Trigonal PbGeS2O8 from first principles

PbGeS2O8 was built from BaGeS2O8 (R-3m) by replacing Ba by Pb.

We optimised the atoms and lattice with plane-wave HSE06 in VASP, keeping the symmetry. For comparison we relaxed it with r2SCAN (VASP) and the machine-learned potential MACE-MPA-0.

Computing times, on virtual CPUs of a shared Intel Xeon server
Method | k-points | One run
HSE06 (VASP) | 3×3×3 | not given
r2SCAN (VASP) | 6×6×6 | not given
mBJ (VASP) | 6×6×6 | not given
TASK (GPAW) | 6×6×6 | 4.1 min on 4 CPUs
r2SCAN0 (VASP) | 3×3×3 | not given
HSE06+BSE (VASP) | 5×5×5 | not given
MACE-MPA-0 | n/a | under 1 s on 1 CPU
One run is the wall time to compute the 12-atom cell from scratch, at fixed geometry with those k-points, plus any analysis of its bands, orbitals and charges, which differs between methods. Semilocal runs correct the energies, forces and stresses of HSE06 (VASP) for a coarse k-mesh, and a single run's time leaves them out. The time of a method with +BSE in its name includes its semilocal bands and screening, but not the run whose gap it borrows.

A machine-learned potential finds that this structure, once disturbed, distorts and gains at least 45 meV per atom. Spin-orbit coupling is left out of the properties listed below, though the crystal holds Pb. The formation energy's elemental references include the S8 molecule. The HSE06 k-mesh is coarse, which can put its gap about 0.05 eV off.

The crystal is trigonal (R-3m). Its primitive cell in POSCAR format:
PbGeS2O8
1.0
-2.6849 4.6503 0
2.6849 4.6503 0
-2.6849 -1.5501 -6.0662
O S Ge Pb
8 2 1 1
Direct
0.1482 0.7036 0.5554
0.8518 0.2964 0.4446
0.9588 0.6361 0.231
0.0412 0.3639 0.769
0.4051 0.6361 0.231
0.5949 0.3639 0.769
0.4051 0.1898 0.231
0.5949 0.8102 0.769
0.2279 0.5442 0.3164
0.7721 0.4558 0.6836
0.5 0 0.5
0 0 0

Property | Method and value
Band gap (eV) | HSE06 gives 4.27, r2SCAN gives 3.52
Formation energy (eV/atom) | HSE06 gives −1.374, r2SCAN gives −1.428, MACE-MPA-0 gives −1.464
Volume per atom (Å³) | HSE06 gives 12.62, r2SCAN gives 12.37, MACE-MPA-0 gives 12.90
Harmonic-mean electron mass (m_e) | r2SCAN gives 0.725

In HSE06 the gap is indirect; the valence edge is mainly O p and Ge s. Excitons were added by the Bethe-Salpeter equation (HSE06+BSE, in VASP), on PBEsol bands moved rigidly to the gap of HSE06. The equation's k-mesh and limited bands can put its refractive index 5% off, or 10% near the absorption edge. HSE06's gap is often 1 to 3 eV too narrow in a wide-gap crystal, and about 1 eV in a thin film, which puts the excitons too low by as much, and an index up to 15% too high. In HSE06+BSE, the mean refractive index at 589 nm is 2.12.

At 0 K, MACE-MPA-0 finds it unstable against strain.